Relaxed structures: Zn4S3Se

One point defect at a time was put into Zn4S3Se: Zn vacancy (next to 2 S and 2 Se); Se vacancy. The perfect cell has 48 atoms. Its lattice was held, and the atoms relaxed.

Zn4S3Se (Amm2), relaxed in r2SCAN+D3(BJ):
{"group": "Amm2", "cell": {"a": 3.839, "b": 7.681, "c": 10.859}, "sites": [["S", "2b", 0.5, 0, 0.6246], ["S", "4d", 0, 0.2489, 0.375], ["Se", "2b", 0.5, 0, 0.1256], ["Zn", "2a", 0, 0, 0.5005], ["Zn", "2a", 0, 0, 0.9928], ["Zn", "4e", 0.5, 0.2427, 0.7533]]}

A neutral Zn vacancy (next to 2 S and 2 Se) in Zn4S3Se (Amm2), 48-atom cell, relaxed in r2SCAN:
{"group": "C2", "cell": {"a": 17.262, "b": 10.916, "c": 10.918, "beta": 108.42}, "sites": [["S", "4c", 0.0825, 0.8751, 0.6667], ["S", "4c", 0.083, 0.8794, 0.1651], ["S", "4c", 0.0831, 0.3741, 0.6688], ["S", "4c", 0.0831, 0.6266, 0.9166], ["S", "4c", 0.0834, 0.3759, 0.1657], ["S", "4c", 0.0835, 0.1249, 0.416], ["S", "4c", 0.2492, 0.3741, 0.9987], ["S", "4c", 0.2498, 0.3747, 0.4997], ["S", "4c", 0.2499, 0.1247, 0.2496], ["Se", "4c", 0.0749, 0.1176, 0.9259], ["Se", "4c", 0.084, 0.6254, 0.4162], ["Se", "4c", 0.2473, 0.1258, 0.7538], ["Zn", "2a", 0, 0.5024, 0], ["Zn", "2b", 0, 0.0017, 0.5], ["Zn", "2b", 0, 0.4921, 0.5], ["Zn", "4c", 0.0006, 0.7576, 0.2422], ["Zn", "4c", 0.0011, 0.2497, 0.2496], ["Zn", "4c", 0.1617, 0.7578, 0.0802], ["Zn", "4c", 0.1618, 0.9927, 0.8389], ["Zn", "4c", 0.1637, 0.2533, 0.5782], ["Zn", "4c", 0.1652, 0.9969, 0.3301], ["Zn", "4c", 0.1664, 0.502, 0.8339], ["Zn", "4c", 0.1666, 0.2502, 0.0848], ["Zn", "4c", 0.1685, 0.4937, 0.3318], ["Zn", "4c", 0.1693, 0.7533, 0.5894]]}

A neutral Zn vacancy (next to 2 S and 2 Se) in Zn4S3Se (Amm2), 48-atom cell, relaxed in PBE:
{"group": "C2", "cell": {"a": 17.443, "b": 11.031, "c": 11.033, "beta": 108.42}, "sites": [["S", "4c", 0.0824, 0.8751, 0.6668], ["S", "4c", 0.0831, 0.6269, 0.9166], ["S", "4c", 0.0831, 0.3741, 0.6688], ["S", "4c", 0.0833, 0.8793, 0.1656], ["S", "4c", 0.0833, 0.376, 0.1656], ["S", "4c", 0.0834, 0.1249, 0.4158], ["S", "4c", 0.2493, 0.3743, 0.9986], ["S", "4c", 0.2497, 0.3745, 0.4995], ["S", "4c", 0.2498, 0.1248, 0.2494], ["Se", "4c", 0.0745, 0.1175, 0.9264], ["Se", "4c", 0.0841, 0.6253, 0.4165], ["Se", "4c", 0.2472, 0.1258, 0.7537], ["Zn", "2a", 0, 0.5027, 0], ["Zn", "2b", 0, 0.0018, 0.5], ["Zn", "2b", 0, 0.4919, 0.5], ["Zn", "4c", 0.0008, 0.7575, 0.2424], ["Zn", "4c", 0.001, 0.2499, 0.2495], ["Zn", "4c", 0.1616, 0.9928, 0.839], ["Zn", "4c", 0.1617, 0.7577, 0.0805], ["Zn", "4c", 0.1635, 0.2532, 0.5779], ["Zn", "4c", 0.1653, 0.9967, 0.3304], ["Zn", "4c", 0.1664, 0.5023, 0.8339], ["Zn", "4c", 0.1666, 0.2504, 0.0846], ["Zn", "4c", 0.1685, 0.4934, 0.3317], ["Zn", "4c", 0.1694, 0.7532, 0.5897]]}

A neutral Zn vacancy (next to 2 S and 2 Se) in Zn4S3Se (Amm2), 48-atom cell, relaxed in r2SCAN+D3(BJ):
{"group": "C2", "cell": {"a": 17.172, "b": 10.859, "c": 10.861, "beta": 108.42}, "sites": [["S", "4c", 0.0821, 0.8807, 0.1633], ["S", "4c", 0.0825, 0.8751, 0.6667], ["S", "4c", 0.083, 0.3739, 0.669], ["S", "4c", 0.0831, 0.6265, 0.9165], ["S", "4c", 0.0834, 0.3758, 0.1657], ["S", "4c", 0.0835, 0.1249, 0.416], ["S", "4c", 0.249, 0.3738, 0.9986], ["S", "4c", 0.2499, 0.1247, 0.2496], ["S", "4c", 0.2499, 0.8749, 0.4997], ["Se", "4c", 0.074, 0.1161, 0.9269], ["Se", "4c", 0.0839, 0.6256, 0.416], ["Se", "4c", 0.2472, 0.1259, 0.7542], ["Zn", "2a", 0, 0.5023, 0], ["Zn", "2b", 0, 0.0017, 0.5], ["Zn", "2b", 0, 0.4921, 0.5], ["Zn", "4c", 0.0006, 0.7579, 0.2418], ["Zn", "4c", 0.0009, 0.2493, 0.249], ["Zn", "4c", 0.1614, 0.758, 0.0802], ["Zn", "4c", 0.1617, 0.9928, 0.8394], ["Zn", "4c", 0.1637, 0.2534, 0.5782], ["Zn", "4c", 0.1649, 0.997, 0.3295], ["Zn", "4c", 0.1664, 0.5019, 0.8338], ["Zn", "4c", 0.1664, 0.2498, 0.0843], ["Zn", "4c", 0.1687, 0.4937, 0.3318], ["Zn", "4c", 0.1693, 0.7534, 0.5894]]}

A neutral Se vacancy in Zn4S3Se (Amm2), 48-atom cell, relaxed in r2SCAN:
{"group": "C2", "cell": {"a": 17.262, "b": 10.916, "c": 10.918, "beta": 108.42}, "sites": [["S", "2a", 0, 0.2062, 0], ["S", "2b", 0, 0.7091, 0.5], ["S", "4c", 0.0001, 0.4553, 0.2527], ["S", "4c", 0.0001, 0.9624, 0.7439], ["S", "4c", 0.1639, 0.9615, 0.5811], ["S", "4c", 0.1656, 0.9567, 0.0838], ["S", "4c", 0.1658, 0.707, 0.3339], ["S", "4c", 0.1665, 0.4551, 0.085], ["S", "4c", 0.1667, 0.4565, 0.5807], ["S", "4c", 0.1672, 0.2044, 0.8329], ["Se", "2a", 0, 0.7088, 0], ["Se", "4c", 0.1573, 0.2029, 0.3459], ["Se", "4c", 0.1699, 0.7045, 0.8308], ["Zn", "4c", 0.0555, 0.0986, 0.4453], ["Zn", "4c", 0.0816, 0.0795, 0.9152], ["Zn", "4c", 0.0822, 0.5851, 0.4176], ["Zn", "4c", 0.0825, 0.3304, 0.1656], ["Zn", "4c", 0.0828, 0.8373, 0.6645], ["Zn", "4c", 0.0838, 0.8388, 0.1757], ["Zn", "4c", 0.0847, 0.5756, 0.9173], ["Zn", "4c", 0.0947, 0.3445, 0.686], ["Zn", "4c", 0.2429, 0.0772, 0.2559], ["Zn", "4c", 0.2457, 0.8354, 0.4994], ["Zn", "4c", 0.2487, 0.3352, 0.9961], ["Zn", "4c", 0.2496, 0.5796, 0.2535]]}

A neutral Se vacancy in Zn4S3Se (Amm2), 48-atom cell, relaxed in PBE:
{"group": "C2", "cell": {"a": 17.443, "b": 11.031, "c": 11.033, "beta": 108.42}, "sites": [["S", "2a", 0, 0.2063, 0], ["S", "2b", 0, 0.7096, 0.5], ["S", "4c", 0.0001, 0.456, 0.2522], ["S", "4c", 0.0005, 0.9614, 0.7451], ["S", "4c", 0.1647, 0.9605, 0.5818], ["S", "4c", 0.1655, 0.9567, 0.0838], ["S", "4c", 0.1658, 0.707, 0.334], ["S", "4c", 0.1665, 0.455, 0.0852], ["S", "4c", 0.1671, 0.4573, 0.5808], ["S", "4c", 0.1675, 0.2045, 0.8333], ["Se", "2a", 0, 0.7087, 0], ["Se", "4c", 0.1565, 0.2024, 0.346], ["Se", "4c", 0.17, 0.7041, 0.8309], ["Zn", "4c", 0.0549, 0.0956, 0.4456], ["Zn", "4c", 0.0815, 0.0796, 0.9153], ["Zn", "4c", 0.0821, 0.5857, 0.4178], ["Zn", "4c", 0.0825, 0.3301, 0.1657], ["Zn", "4c", 0.0831, 0.8373, 0.665], ["Zn", "4c", 0.0839, 0.8385, 0.1754], ["Zn", "4c", 0.0848, 0.5757, 0.918], ["Zn", "4c", 0.0971, 0.3487, 0.6907], ["Zn", "4c", 0.2423, 0.0777, 0.2556], ["Zn", "4c", 0.2462, 0.8345, 0.4999], ["Zn", "4c", 0.2489, 0.3353, 0.9967], ["Zn", "4c", 0.2495, 0.5795, 0.2538]]}

A neutral Se vacancy in Zn4S3Se (Amm2), 48-atom cell, relaxed in r2SCAN+D3(BJ):
{"group": "C2", "cell": {"a": 17.172, "b": 10.859, "c": 10.861, "beta": 108.42}, "sites": [["S", "2a", 0, 0.2062, 0], ["S", "2b", 0, 0.7089, 0.5], ["S", "4c", 0.0001, 0.4539, 0.2537], ["S", "4c", 0.0004, 0.9642, 0.2577], ["S", "4c", 0.163, 0.9634, 0.5803], ["S", "4c", 0.1656, 0.9567, 0.0838], ["S", "4c", 0.1657, 0.7071, 0.3339], ["S", "4c", 0.1658, 0.455, 0.5804], ["S", "4c", 0.1665, 0.4553, 0.0848], ["S", "4c", 0.1666, 0.2043, 0.8319], ["Se", "2a", 0, 0.7089, 0], ["Se", "4c", 0.1585, 0.2035, 0.3458], ["Se", "4c", 0.1698, 0.7052, 0.8308], ["Zn", "4c", 0.0566, 0.103, 0.4446], ["Zn", "4c", 0.0818, 0.0797, 0.9152], ["Zn", "4c", 0.0823, 0.5844, 0.4174], ["Zn", "4c", 0.0824, 0.8378, 0.6639], ["Zn", "4c", 0.0825, 0.3308, 0.1654], ["Zn", "4c", 0.0837, 0.8393, 0.176], ["Zn", "4c", 0.0844, 0.575, 0.916], ["Zn", "4c", 0.0902, 0.3371, 0.6772], ["Zn", "4c", 0.244, 0.076, 0.2562], ["Zn", "4c", 0.245, 0.8367, 0.4987], ["Zn", "4c", 0.2481, 0.3352, 0.9949], ["Zn", "4c", 0.2495, 0.5799, 0.2531]]}
